Relaxed structures: GaAl3O6

The Al and Ga atoms of GaAl3O6 were arranged in different patterns on the sites that they share. All patterns used one cell of 20 atoms with 8 of these sites, and the atoms and the lattice relaxed.

GaAl3O6 (R32), R32 order with 50% unlike pairs, relaxed in PBE (Quantum ESPRESSO):
{"group": "R32", "cell": {"a": 4.87, "c": 26.487}, "sites": [["Al", "6c", 0, 0, 0.0526], ["Al", "6c", 0, 0, 0.1986], ["Al", "6c", 0, 0, 0.4499], ["Ga", "6c", 0, 0, 0.302], ["O", "9d", 0, 0.2928, 0], ["O", "9e", 0, 0.3057, 0.5], ["O", "18f", 0.0013, 0.6892, 0.7517]]}

GaAl3O6 (R32), R32 order with 38% unlike pairs, relaxed in PBE (Quantum ESPRESSO):
{"group": "R32", "cell": {"a": 4.867, "c": 26.484}, "sites": [["Al", "6c", 0, 0, 0.0503], ["Al", "6c", 0, 0, 0.1989], ["Al", "6c", 0, 0, 0.3015], ["Ga", "6c", 0, 0, 0.447], ["O", "9d", 0, 0.6937, 0], ["O", "9e", 0, 0.6834, 0.5], ["O", "18f", 0.0126, 0.3057, 0.7489]]}
